Hexagonal Ti6Ga2P from first principles

The starting structure is a calculated one from the Open Quantum Materials Database.

How was it computed?
r2SCAN: meta-GGA DFT (VASP), gave the structure
PBEsol: plane-wave DFT (VASP), relaxed for itself
PET-OMat-S: machine-learned potential, relaxed for itself
WC: plane-wave DFT with the Wu-Cohen GGA (GPAW), at the r2SCAN geometry

Computing times, on virtual CPUs of a shared Intel Xeon server
Method | k-points | One run
r2SCAN (VASP) | 5×5×9 | not given
PBEsol (VASP) | 5×5×9 | not given
WC (GPAW) | 5×5×9 | 3.4 min on 2 CPUs
MGGAC (VASP) | 5×5×9 | not given
rSCAN (VASP) | 5×5×9 | not given
PET-OMat-S | n/a | under 1 s on 1 CPU
One run is the wall time to compute the 9-atom cell from scratch, at fixed geometry with those k-points, plus any analysis of its bands, orbitals and charges, which differs between methods.

The formation energy's elemental references include orthorhombic P. The density of states is a broadened average over interpolated bands, and can be 20% or more from the value at the Fermi level itself.

Where are the atoms?
The crystal is hexagonal (P-62m). Its primitive cell in POSCAR format:
Ti6Ga2P
1.0
6.9484 0 0
-3.4742 6.0175 0
0 0 3.4211
P Ti Ga
1 6 2
Direct
0 0 0.5
0.2538 0 0
0.7462 0.7462 0
0 0.2538 0
0.6091 0 0.5
0.3909 0.3909 0.5
0 0.6091 0.5
0.3333 0.6667 0
0.6667 0.3333 0

What does the calculation predict?
Property | Method and value
Formation energy (eV/atom) | r2SCAN gives −0.723, PBEsol gives −0.706, PET-OMat-S gives −0.657
Volume per atom (Å³) | r2SCAN gives 15.89, PBEsol gives 15.50, PET-OMat-S gives 16.07
Bulk modulus (GPa) | PET-OMat-S gives 128
Density of states at E_F (states/eV per atom) | r2SCAN gives 0.76, PBEsol gives 0.83, WC gives 0.86

It has no band gap in r2SCAN, and the states at the Fermi level are mainly Ti d.

What is known of its stability?
At 0 K, PET-OMat-S finds no imaginary vibration in a supercell of 18 atoms.